Crystal record: La3NTe3 (C2/m)

The starting structure is a calculated one from the Alexandria database (agm003544943).

We optimised the atoms and lattice with plane-wave HSE06 in our DFT code, keeping the symmetry. For comparison we relaxed it with the machine-learned potential SevenNet-l3i5+D3(BJ) and PBEsol (our DFT code).

Computing times, on virtual CPUs of a shared AMD EPYC server
Method | k-points | One run
HSE06 (our DFT code) | 4×4×3 | 75 s on 6 CPUs
HSE06 (VASP) | 2×2×2 | not given
PBEsol (our DFT code) | 4×4×3 | 75 s on 1 CPU
r2SCAN (our DFT code) | 4×4×3 | 1.9 min on 1 CPU
r2SCAN+D3(BJ)-ATM (our DFT code) | 4×4×3 | 41 s on 2 CPUs
revM11 (VASP) | 2×2×2 | not given
SevenNet-l3i5+D3(BJ) | n/a | under 1 s on 1 CPU
One run is the wall time to compute the 14-atom cell from scratch, at fixed geometry with those k-points, plus any analysis of its bands, orbitals and charges, which differs between methods. Semilocal runs correct the energies, forces and stresses of HSE06 (VASP) for a coarse k-mesh, and a single run's time leaves them out.

data_La3NTe3
_symmetry_space_group_name_H-M 'C2/m'
_symmetry_Int_Tables_number 12
_cell_length_a 8.809
_cell_length_b 13.107
_cell_length_c 7.897
_cell_angle_alpha 90
_cell_angle_beta 102.89
_cell_angle_gamma 90
loop_
_atom_site_label
_atom_site_fract_x
_atom_site_fract_y
_atom_site_fract_z
N1 0.1696 0 0.6494
Te1 0 0.1638 0
Te2 0 0.2514 0.5
Te3 0.388 0 0.1516
La1 0.1009 0 0.3359
La2 0.2047 0.357 0.2204

Property | Method and value
Formation energy (eV/atom) | HSE06 gives −1.826, SevenNet-l3i5+D3(BJ) gives −1.674, PBEsol gives −1.607

At 0 K, PBEsol finds it unstable against strain.